Relaxed structures: AgCu2Sn

Films of AgCu2Sn with (100) faces were cut to different thicknesses. Each has the bulk's composition, and bare surfaces. Indices refer to the conventional cell of the ordered crystal (Pmmn). The in-plane lattice was held at the bulk's, and all atoms relaxed.

The (100) surface of AgCu2Sn (Pmmn), 4.4 Å film, relaxed in PBEsol (VASP):
8
Lattice="5.8028 0 0 0 4.7803 0 0 0 15.2062" pbc="T T F"
Sn 2.901 1.432 6.324
Ag 0 1.496 6.441
Cu 1.385 3.889 6.633
Cu 4.418 3.889 6.633
Cu 1.516 0.891 8.573
Cu 4.286 0.891 8.573
Ag 2.901 3.285 8.765
Sn 0 3.348 8.883

The (100) surface of AgCu2Sn (Pmmn), 6.6 Å film, relaxed in PBEsol (VASP):
12
Lattice="5.8028 0 0 0 4.7803 0 0 0 17.4124" pbc="T T F"
Sn 2.901 1.566 6.266
Ag 0 1.472 6.566
Cu 1.553 3.992 6.571
Cu 4.25 3.992 6.571
Cu 1.62 0.768 8.706
Cu 4.182 0.768 8.706
Ag 2.901 3.128 8.706
Sn 0 3.377 8.706
Ag 0 1.472 10.846
Cu 1.553 3.992 10.841
Cu 4.25 3.992 10.841
Sn 2.901 1.566 11.146

The (100) surface of AgCu2Sn (Pmmn), 8.8 Å film, relaxed in PBEsol (VASP):
16
Lattice="5.8028 0 0 0 4.7803 0 0 0 19.6187" pbc="T T F"
Sn 2.901 1.591 6.326
Ag 0 1.396 6.552
Cu 1.643 3.992 6.603
Cu 4.16 3.992 6.603
Sn 0 3.404 8.56
Cu 1.619 0.783 8.709
Cu 4.184 0.783 8.709
Ag 2.901 3.176 8.892
Ag 0 1.604 10.726
Cu 1.283 3.997 10.91
Cu 4.52 3.997 10.91
Sn 2.901 1.376 11.058
Cu 1.258 0.789 13.016
Cu 4.545 0.789 13.016
Ag 2.901 3.385 13.067
Sn 0 3.19 13.293
